Y3LuNi16Cd4 (P-43m)

This crystal was modelled from YNi4Cd (F-43m) by replacing 25% of the Y by Lu in an ordered pattern.

We optimised the atoms and lattice with plane-wave r2SCAN in VASP, keeping the symmetry. For comparison we relaxed it with PBEsol (VASP), the machine-learned potential MACE-MPA-0 and BEEF-vdW (VASP).

Computing times, on virtual CPUs of a shared Intel Xeon server
Method | k-points | One run
r2SCAN (VASP) | 5×5×5 | 3.4 min on 16 CPUs
PBEsol (VASP) | 5×5×5 | 3.9 min on 4 CPUs
BEEF-vdW (VASP) | 5×5×5 | 2 min on 12 CPUs
MACE-MPA-0 | n/a | under 1 s on 1 CPU
One run is the wall time to compute the 24-atom cell from scratch, at fixed geometry with those k-points, plus any analysis of its bands, orbitals and charges, which differs between methods.

The properties listed below are for a state with no moment on Ni. BEEF-vdW is a GGA with nonlocal correlation for dispersion forces, fitted with surface chemistry in mind. The density of states is a broadened average over interpolated bands, and can be 20% or more from the value at the Fermi level itself.

{"space_group": "P-43m (No. 215)", "abc_angstrom": [6.958, 6.958, 6.958], "angles": [90, 90, 90], "sites": [["Ni", "4e", 0.3759, 0.3759, 0.3759], ["Ni", "12i", 0.123, 0.123, 0.3743], ["Lu", "1a", 0, 0, 0], ["Y", "3c", 0, 0.5, 0.5], ["Cd", "4e", 0.2485, 0.2485, 0.7515]]}

Formation energy (eV/atom): r2SCAN gives −0.330, PBEsol gives −0.370, MACE-MPA-0 gives −0.347, BEEF-vdW gives −0.361
Volume per atom (Å³): r2SCAN gives 14.03, PBEsol gives 13.77, MACE-MPA-0 gives 14.51, BEEF-vdW gives 14.71
Bulk modulus (GPa): MACE-MPA-0 gives 127
Density of states within 0.4 eV of E_F (states/eV per atom): r2SCAN gives 0.79, PBEsol gives 0.87, BEEF-vdW gives 0.93

It has no band gap in r2SCAN, and the states at the Fermi level are mainly Ni d.

At 0 K, MACE-MPA-0 finds no imaginary vibration at the zone centre.